Relaxed structures: HfZr2TaO8

Biaxial strain was applied to HfZr2TaO8 in the (100) plane. Positive strain is tensile. The atoms and the rest of the lattice relaxed, so that the only stress is the imposed one.

HfZr2TaO8 (P-4m2), -1% biaxial strain in the (100) plane, relaxed in PBEsol (VASP):
{"group": "Pmm2", "cell": {"a": 3.531, "b": 3.595, "c": 10.096}, "sites": [["Hf", "1a", 0, 0, 0.9995], ["O", "1b", 0, 0.5, 0.1453], ["O", "1b", 0, 0.5, 0.4008], ["O", "1b", 0, 0.5, 0.6401], ["O", "1b", 0, 0.5, 0.8965], ["O", "1c", 0.5, 0, 0.1047], ["O", "1c", 0.5, 0, 0.3589], ["O", "1c", 0.5, 0, 0.6003], ["O", "1c", 0.5, 0, 0.8536], ["Ta", "1a", 0, 0, 0.4993], ["Zr", "1d", 0.5, 0.5, 0.2521], ["Zr", "1d", 0.5, 0.5, 0.7489]]}

HfZr2TaO8 (P-4m2), -2% biaxial strain in the (100) plane, relaxed in PBEsol (VASP):
{"group": "Pmm2", "cell": {"a": 3.496, "b": 3.623, "c": 9.994}, "sites": [["Hf", "1a", 0, 0, 0.9992], ["O", "1b", 0, 0.5, 0.1421], ["O", "1b", 0, 0.5, 0.399], ["O", "1b", 0, 0.5, 0.6366], ["O", "1b", 0, 0.5, 0.8947], ["O", "1c", 0.5, 0, 0.1081], ["O", "1c", 0.5, 0, 0.361], ["O", "1c", 0.5, 0, 0.6034], ["O", "1c", 0.5, 0, 0.8553], ["Ta", "1a", 0, 0, 0.4989], ["Zr", "1d", 0.5, 0.5, 0.2524], ["Zr", "1d", 0.5, 0.5, 0.7492]]}

HfZr2TaO8 (P-4m2), -3% biaxial strain in the (100) plane, relaxed in PBEsol (VASP):
{"group": "Pmm2", "cell": {"a": 3.46, "b": 3.65, "c": 9.892}, "sites": [["Hf", "1a", 0, 0, 0.9991], ["O", "1b", 0, 0.5, 0.1376], ["O", "1b", 0, 0.5, 0.3962], ["O", "1b", 0, 0.5, 0.6319], ["O", "1b", 0, 0.5, 0.8919], ["O", "1c", 0.5, 0, 0.1125], ["O", "1c", 0.5, 0, 0.3643], ["O", "1c", 0.5, 0, 0.6075], ["O", "1c", 0.5, 0, 0.8581], ["Ta", "1a", 0, 0, 0.4989], ["Zr", "1d", 0.5, 0.5, 0.2526], ["Zr", "1d", 0.5, 0.5, 0.7494]]}

HfZr2TaO8 (P-4m2), -3% biaxial strain in the (100) plane, other dimensions held, relaxed in PBEsol (VASP):
{"group": "Pmm2", "cell": {"a": 3.46, "b": 3.567, "c": 9.892}, "sites": [["Hf", "1a", 0, 0, 0.9996], ["O", "1b", 0, 0.5, 0.1352], ["O", "1b", 0, 0.5, 0.3929], ["O", "1b", 0, 0.5, 0.6291], ["O", "1b", 0, 0.5, 0.8882], ["O", "1c", 0.5, 0, 0.1148], ["O", "1c", 0.5, 0, 0.3683], ["O", "1c", 0.5, 0, 0.6096], ["O", "1c", 0.5, 0, 0.862], ["Ta", "1a", 0, 0, 0.4995], ["Zr", "1d", 0.5, 0.5, 0.2519], ["Zr", "1d", 0.5, 0.5, 0.7489]]}
